Relaxed structures: Nb2GaC

In Nb2GaC, one C atom in 8 was replaced by N, Si or Ge. All runs used one cell of 32 atoms, in which the atoms and the lattice relaxed.

N substituting for C in Nb2GaC (P63/mmc), 1 in 8, relaxed in r2SCAN:
{"group": "P-3m1", "cell": {"a": 6.269, "c": 13.542}, "sites": [["C", "1b", 0, 0, 0.5], ["C", "3e", 0, 0.5, 0], ["C", "3f", 0, 0.5, 0.5], ["Ga", "2d", "1/3", "2/3", 0.751], ["Ga", "6i", 0.1661, 0.3322, 0.2498], ["N", "1a", 0, 0, 0], ["Nb", "2d", "1/3", "2/3", 0.0901], ["Nb", "2d", "1/3", "2/3", 0.4092], ["Nb", "6i", 0.1667, 0.3335, 0.9106], ["Nb", "6i", 0.1668, 0.3336, 0.5903]]}

N substituting for C in Nb2GaC (P63/mmc), 1 in 8, relaxed in PBEsol:
{"group": "P-3m1", "cell": {"a": 6.229, "c": 13.459}, "sites": [["C", "1b", 0, 0, 0.5], ["C", "3e", 0, 0.5, 0], ["C", "3f", 0, 0.5, 0.5], ["Ga", "2d", "1/3", "2/3", 0.751], ["Ga", "6i", 0.1663, 0.3326, 0.2499], ["N", "1a", 0, 0, 0], ["Nb", "2d", "1/3", "2/3", 0.09], ["Nb", "2d", "1/3", "2/3", 0.4095], ["Nb", "6i", 0.1665, 0.333, 0.9109], ["Nb", "6i", 0.1668, 0.3337, 0.5901]]}

N substituting for C in Nb2GaC (P63/mmc), 1 in 8, relaxed in r2SCAN+D3(BJ):
{"group": "P-3m1", "cell": {"a": 6.239, "c": 13.488}, "sites": [["C", "1b", 0, 0, 0.5], ["C", "3e", 0, 0.5, 0], ["C", "3f", 0, 0.5, 0.5], ["Ga", "2d", "1/3", "2/3", 0.7509], ["Ga", "6i", 0.1662, 0.3325, 0.2498], ["N", "1a", 0, 0, 0], ["Nb", "2d", "1/3", "2/3", 0.0905], ["Nb", "2d", "1/3", "2/3", 0.4088], ["Nb", "6i", 0.1667, 0.3334, 0.9101], ["Nb", "6i", 0.1668, 0.3336, 0.5907]]}

N substituting for C in Nb2GaC (P63/mmc), 1 in 8, relaxed in HSE06:
{"group": "P-3m1", "cell": {"a": 6.236, "c": 13.538}, "sites": [["C", "1b", 0, 0, 0.5], ["C", "3e", 0, 0.5, 0], ["C", "3f", 0, 0.5, 0.5], ["Ga", "2d", "1/3", "2/3", 0.751], ["Ga", "6i", 0.1663, 0.3327, 0.2498], ["N", "1a", 0, 0, 0], ["Nb", "2d", "1/3", "2/3", 0.0891], ["Nb", "2d", "1/3", "2/3", 0.4101], ["Nb", "6i", 0.1666, 0.3333, 0.9115], ["Nb", "6i", 0.1668, 0.3337, 0.5895]]}

Si substituting for C in Nb2GaC (P63/mmc), 1 in 8, relaxed in r2SCAN:
{"group": "P-3m1", "cell": {"a": 6.384, "c": 13.49}, "sites": [["C", "1b", 0, 0, 0.5], ["C", "3e", 0, 0.5, 0], ["C", "3f", 0, 0.5, 0.5], ["Ga", "2d", "1/3", "2/3", 0.7431], ["Ga", "6i", 0.1713, 0.3426, 0.2516], ["Nb", "2d", "1/3", "2/3", 0.0881], ["Nb", "2d", "1/3", "2/3", 0.4134], ["Nb", "6i", 0.1659, 0.3318, 0.5891], ["Nb", "6i", 0.1771, 0.3541, 0.9029], ["Si", "1a", 0, 0, 0]]}

Si substituting for C in Nb2GaC (P63/mmc), 1 in 8, relaxed in PBEsol:
{"group": "P-3m1", "cell": {"a": 6.332, "c": 13.446}, "sites": [["C", "1b", 0, 0, 0.5], ["C", "3e", 0, 0.5, 0], ["C", "3f", 0, 0.5, 0.5], ["Ga", "2d", "1/3", "2/3", 0.7428], ["Ga", "6i", 0.1706, 0.3411, 0.2516], ["Nb", "2d", "1/3", "2/3", 0.0881], ["Nb", "2d", "1/3", "2/3", 0.4132], ["Nb", "6i", 0.1659, 0.3319, 0.5887], ["Nb", "6i", 0.1775, 0.355, 0.9031], ["Si", "1a", 0, 0, 0]]}

Si substituting for C in Nb2GaC (P63/mmc), 1 in 8, relaxed in r2SCAN+D3(BJ):
{"group": "P-3m1", "cell": {"a": 6.351, "c": 13.434}, "sites": [["C", "1b", 0, 0, 0.5], ["C", "3e", 0, 0.5, 0], ["C", "3f", 0, 0.5, 0.5], ["Ga", "2d", "1/3", "2/3", 0.7431], ["Ga", "6i", 0.1713, 0.3426, 0.2516], ["Nb", "2d", "1/3", "2/3", 0.0885], ["Nb", "2d", "1/3", "2/3", 0.4129], ["Nb", "6i", 0.1659, 0.3318, 0.5896], ["Nb", "6i", 0.1769, 0.3538, 0.9025], ["Si", "1a", 0, 0, 0]]}

Si substituting for C in Nb2GaC (P63/mmc), 1 in 8, relaxed in HSE06:
{"group": "P-3m1", "cell": {"a": 6.345, "c": 13.512}, "sites": [["C", "1b", 0, 0, 0.5], ["C", "3e", 0, 0.5, 0], ["C", "3f", 0, 0.5, 0.5], ["Ga", "2d", "1/3", "2/3", 0.7431], ["Ga", "6i", 0.1706, 0.3411, 0.2515], ["Nb", "2d", "1/3", "2/3", 0.0874], ["Nb", "2d", "1/3", "2/3", 0.4142], ["Nb", "6i", 0.1659, 0.3318, 0.588], ["Nb", "6i", 0.1772, 0.3544, 0.9039], ["Si", "1a", 0, 0, 0]]}

Ge substituting for C in Nb2GaC (P63/mmc), 1 in 8, relaxed in r2SCAN:
{"group": "P-3m1", "cell": {"a": 6.392, "c": 13.532}, "sites": [["C", "1b", 0, 0, 0.5], ["C", "3e", 0, 0.5, 0], ["C", "3f", 0, 0.5, 0.5], ["Ga", "2d", "1/3", "2/3", 0.7412], ["Ga", "6i", 0.1721, 0.3443, 0.252], ["Ge", "1a", 0, 0, 0], ["Nb", "2d", "1/3", "2/3", 0.0876], ["Nb", "2d", "1/3", "2/3", 0.414], ["Nb", "6i", 0.1658, 0.3315, 0.5887], ["Nb", "6i", 0.1797, 0.3594, 0.9011]]}

Ge substituting for C in Nb2GaC (P63/mmc), 1 in 8, relaxed in PBEsol:
{"group": "P-3m1", "cell": {"a": 6.341, "c": 13.481}, "sites": [["C", "1b", 0, 0, 0.5], ["C", "3e", 0, 0.5, 0], ["C", "3f", 0, 0.5, 0.5], ["Ga", "2d", "1/3", "2/3", 0.7411], ["Ga", "6i", 0.1712, 0.3425, 0.2519], ["Ge", "1a", 0, 0, 0], ["Nb", "2d", "1/3", "2/3", 0.0877], ["Nb", "2d", "1/3", "2/3", 0.4138], ["Nb", "6i", 0.1658, 0.3317, 0.5884], ["Nb", "6i", 0.18, 0.36, 0.9013]]}

Ge substituting for C in Nb2GaC (P63/mmc), 1 in 8, relaxed in r2SCAN+D3(BJ):
{"group": "P-3m1", "cell": {"a": 6.358, "c": 13.481}, "sites": [["C", "1b", 0, 0, 0.5], ["C", "3e", 0, 0.5, 0], ["C", "3f", 0, 0.5, 0.5], ["Ga", "2d", "1/3", "2/3", 0.7412], ["Ga", "6i", 0.1721, 0.3442, 0.2521], ["Ge", "1a", 0, 0, 0], ["Nb", "2d", "1/3", "2/3", 0.088], ["Nb", "2d", "1/3", "2/3", 0.4135], ["Nb", "6i", 0.1657, 0.3315, 0.5892], ["Nb", "6i", 0.1795, 0.3589, 0.9005]]}

Ge substituting for C in Nb2GaC (P63/mmc), 1 in 8, relaxed in HSE06:
{"group": "P-3m1", "cell": {"a": 6.353, "c": 13.554}, "sites": [["C", "1b", 0, 0, 0.5], ["C", "3e", 0, 0.5, 0], ["C", "3f", 0, 0.5, 0.5], ["Ga", "2d", "1/3", "2/3", 0.7414], ["Ga", "6i", 0.1712, 0.3425, 0.2519], ["Ge", "1a", 0, 0, 0], ["Nb", "2d", "1/3", "2/3", 0.0869], ["Nb", "2d", "1/3", "2/3", 0.4148], ["Nb", "6i", 0.1658, 0.3315, 0.5876], ["Nb", "6i", 0.1797, 0.3594, 0.9021]]}

Ge substituting for C in Nb2GaC (P63/mmc), 1 in 8, relaxed in HISS:
{"group": "P-3m1", "cell": {"a": 6.335, "c": 13.495}, "sites": [["C", "1b", 0, 0, 0.5], ["C", "3e", 0, 0.5, 0], ["C", "3f", 0, 0.5, 0.5], ["Ga", "2d", "1/3", "2/3", 0.7415], ["Ga", "6i", 0.1714, 0.3429, 0.2519], ["Ge", "1a", 0, 0, 0], ["Nb", "2d", "1/3", "2/3", 0.087], ["Nb", "2d", "1/3", "2/3", 0.4147], ["Nb", "6i", 0.1657, 0.3315, 0.5878], ["Nb", "6i", 0.1794, 0.3589, 0.902]]}
